Relaxed structures: IrRhAl2

One point defect at a time was put into IrRhAl2: Al vacancy; Al-on-Rh antisite; Ir vacancy. The perfect cell has 32 atoms. Its lattice was held, and the atoms relaxed.

A neutral Al vacancy in IrRhAl2 (P4/mmm), 32-atom cell, relaxed in r2SCAN (VASP):
{"group": "I4mm", "cell": {"a": 8.441, "c": 11.954}, "sites": [["Al", "2a", 0, 0, 0.1301], ["Al", "2a", 0, 0, 0.6207], ["Al", "2a", 0, 0, 0.8741], ["Al", "4b", 0, 0.5, 0.1253], ["Al", "4b", 0, 0.5, 0.3745], ["Al", "8c", 0.2451, 0.2451, 0.3747], ["Al", "8c", 0.2498, 0.2498, 0.1257], ["Ir", "8d", 0, 0.2484, 0.9992], ["Ir", "8d", 0, 0.251, 0.5008], ["Rh", "8d", 0, 0.2485, 0.7508], ["Rh", "8d", 0, 0.2514, 0.2494]]}

A neutral Al vacancy in IrRhAl2 (P4/mmm), 32-atom cell, relaxed in PBEsol (VASP):
{"group": "I4mm", "cell": {"a": 8.43, "c": 11.931}, "sites": [["Al", "2a", 0, 0, 0.1306], ["Al", "2a", 0, 0, 0.6208], ["Al", "2a", 0, 0, 0.8738], ["Al", "4b", 0, 0.5, 0.1254], ["Al", "4b", 0, 0.5, 0.3743], ["Al", "8c", 0.2449, 0.2449, 0.3744], ["Al", "8c", 0.2498, 0.2498, 0.1259], ["Ir", "8d", 0, 0.2484, 0.9992], ["Ir", "8d", 0, 0.2508, 0.5007], ["Rh", "8d", 0, 0.2486, 0.7508], ["Rh", "8d", 0, 0.2513, 0.2495]]}

A neutral Al-on-Rh antisite in IrRhAl2 (P4/mmm), 32-atom cell, relaxed in r2SCAN (VASP):
{"group": "I4/mmm", "cell": {"a": 8.441, "c": 11.954}, "sites": [["Al", "2a", 0, 0, 0], ["Al", "16n", 0, 0.2482, 0.3771], ["Al", "16n", 0, 0.2556, 0.126], ["Ir", "4d", 0, 0.5, 0.25], ["Ir", "4e", 0, 0, 0.2455], ["Ir", "8f", 0.25, 0.25, 0.25], ["Rh", "2b", 0, 0, 0.5], ["Rh", "4c", 0, 0.5, 0], ["Rh", "8h", 0.2464, 0.2464, 0]]}

A neutral Al-on-Rh antisite in IrRhAl2 (P4/mmm), 32-atom cell, relaxed in PBEsol (VASP):
{"group": "I4/mmm", "cell": {"a": 8.43, "c": 11.931}, "sites": [["Al", "2a", 0, 0, 0], ["Al", "16n", 0, 0.2481, 0.3773], ["Al", "16n", 0, 0.2558, 0.1259], ["Ir", "4d", 0, 0.5, 0.25], ["Ir", "4e", 0, 0, 0.2454], ["Ir", "8f", 0.25, 0.25, 0.25], ["Rh", "2b", 0, 0, 0.5], ["Rh", "4c", 0, 0.5, 0], ["Rh", "8h", 0.2466, 0.2466, 0]]}

A neutral Ir vacancy in IrRhAl2 (P4/mmm), 32-atom cell, relaxed in r2SCAN (VASP):
{"group": "I4/mmm", "cell": {"a": 8.441, "c": 11.954}, "sites": [["Al", "16n", 0, 0.2389, 0.1199], ["Al", "16n", 0, 0.2502, 0.3739], ["Ir", "2b", 0, 0, 0.5], ["Ir", "4c", 0, 0.5, 0], ["Ir", "8h", 0.2492, 0.2492, 0.5], ["Rh", "4d", 0, 0.5, 0.25], ["Rh", "4e", 0, 0, 0.2519], ["Rh", "8f", 0.25, 0.25, 0.25]]}

A neutral Ir vacancy in IrRhAl2 (P4/mmm), 32-atom cell, relaxed in PBEsol (VASP):
{"group": "I4/mmm", "cell": {"a": 8.43, "c": 11.931}, "sites": [["Al", "16n", 0, 0.2387, 0.12], ["Al", "16n", 0, 0.2505, 0.3735], ["Ir", "2b", 0, 0, 0.5], ["Ir", "4c", 0, 0.5, 0], ["Ir", "8h", 0.2487, 0.2487, 0.5], ["Rh", "4d", 0, 0.5, 0.25], ["Rh", "4e", 0, 0, 0.2522], ["Rh", "8f", 0.25, 0.25, 0.25]]}
